Relaxed structures: GaPSe4

Biaxial strain was applied to GaPSe4 in the (001) plane. Positive strain is tensile. The atoms and the rest of the lattice relaxed, so that the only stress is the imposed one.

GaPSe4 (I-4), relaxed in RPBE (GPAW):
{"group": "I-4", "cell": {"a": 6.22, "c": 9.483}, "sites": [["Ga", "2d", 0, 0.5, 0.75], ["P", "2a", 0, 0, 0], ["Se", "8g", 0.2154, 0.7768, 0.8773]]}

GaPSe4 (I-4), relaxed in revPBE+D3(BJ) (CP2K) (doubtful: it relaxed to a cell whose proportions differ from the given one's by over 8%):
{"group": "I-4", "cell": {"a": 5.539, "c": 9.504}, "sites": [["Ga", "2d", 0, 0.5, 0.75], ["P", "2a", 0, 0, 0], ["Se", "8g", 0.2187, 0.2619, 0.1256]]}

GaPSe4 (I-4), -1.2% biaxial strain in the (001) plane, relaxed in PBE (VASP):
{"group": "I-4", "cell": {"a": 5.9, "c": 9.497}, "sites": [["Ga", "2d", 0, 0.5, 0.75], ["P", "2a", 0, 0, 0], ["Se", "8g", 0.221, 0.2352, 0.1242]]}

GaPSe4 (I-4), -1.2% biaxial strain in the (001) plane, relaxed in RPBE (GPAW):
{"group": "I-4", "cell": {"a": 6.145, "c": 9.58}, "sites": [["Ga", "2d", 0, 0.5, 0.75], ["P", "2a", 0, 0, 0], ["Se", "8g", 0.2194, 0.777, 0.8775]]}

GaPSe4 (I-4), -1.2% biaxial strain in the (001) plane, relaxed in revPBE+D3(BJ) (CP2K) (doubtful: it relaxed to a cell whose proportions differ from the given one's by over 8%):
{"group": "I-4", "cell": {"a": 5.471, "c": 9.64}, "sites": [["Ga", "2d", 0, 0.5, 0.75], ["P", "2a", 0, 0, 0], ["Se", "8g", 0.2186, 0.2652, 0.1254]]}

GaPSe4 (I-4), -2.4% biaxial strain in the (001) plane, relaxed in PBE (VASP):
{"group": "I-4", "cell": {"a": 5.828, "c": 9.611}, "sites": [["Ga", "2d", 0, 0.5, 0.75], ["P", "2a", 0, 0, 0], ["Se", "8g", 0.2206, 0.2391, 0.1241]]}

GaPSe4 (I-4), -2.4% biaxial strain in the (001) plane, relaxed in RPBE (GPAW):
{"group": "I-4", "cell": {"a": 6.071, "c": 9.679}, "sites": [["Ga", "2d", 0, 0.5, 0.75], ["P", "2a", 0, 0, 0], ["Se", "8g", 0.2228, 0.2234, 0.1223]]}

GaPSe4 (I-4), -2.4% biaxial strain in the (001) plane, relaxed in revPBE+D3(BJ) (CP2K) (doubtful: it relaxed to a cell whose proportions differ from the given one's by over 8%):
{"group": "I-4", "cell": {"a": 5.404, "c": 9.774}, "sites": [["Ga", "2d", 0, 0.5, 0.75], ["P", "2a", 0, 0, 0], ["Se", "8g", 0.2188, 0.2684, 0.1253]]}

GaPSe4 (I-4), -3.6% biaxial strain in the (001) plane, relaxed in PBE (VASP):
{"group": "I-4", "cell": {"a": 5.756, "c": 9.726}, "sites": [["Ga", "2d", 0, 0.5, 0.75], ["P", "2a", 0, 0, 0], ["Se", "8g", 0.2201, 0.2429, 0.1241]]}

GaPSe4 (I-4), -3.6% biaxial strain in the (001) plane, relaxed in RPBE (GPAW):
{"group": "I-4", "cell": {"a": 5.996, "c": 9.78}, "sites": [["Ga", "2d", 0, 0.5, 0.75], ["P", "2a", 0, 0, 0], ["Se", "8g", 0.2225, 0.2275, 0.1221]]}

GaPSe4 (I-4), -3.6% biaxial strain in the (001) plane, relaxed in revPBE+D3(BJ) (CP2K) (doubtful: it relaxed to a cell whose proportions differ from the given one's by over 8%):
{"group": "I-4", "cell": {"a": 5.338, "c": 9.907}, "sites": [["Ga", "2d", 0, 0.5, 0.75], ["P", "2a", 0, 0, 0], ["Se", "8g", 0.2191, 0.2715, 0.1251]]}

GaPSe4 (I-4), -3.6% biaxial strain in the (001) plane, other dimensions held, relaxed in PBE (VASP):
{"group": "I-4", "cell": {"a": 5.756, "c": 9.388}, "sites": [["Ga", "2d", 0, 0.5, 0.75], ["P", "2a", 0, 0, 0], ["Se", "8g", 0.2192, 0.2465, 0.1253]]}

GaPSe4 (I-4), -3.6% biaxial strain in the (001) plane, other dimensions held, relaxed in RPBE (GPAW):
{"group": "I-4", "cell": {"a": 5.996, "c": 9.483}, "sites": [["Ga", "2d", 0, 0.5, 0.75], ["P", "2a", 0, 0, 0], ["Se", "8g", 0.2214, 0.2306, 0.1234]]}

GaPSe4 (I-4), -3.6% biaxial strain in the (001) plane, other dimensions held, relaxed in revPBE+D3(BJ) (CP2K) (doubtful: it relaxed to a cell whose proportions differ from the given one's by over 8%):
{"group": "I-4", "cell": {"a": 5.338, "c": 9.506}, "sites": [["Ga", "2d", 0, 0.5, 0.75], ["P", "2a", 0, 0, 0], ["Se", "8g", 0.2187, 0.2754, 0.126]]}
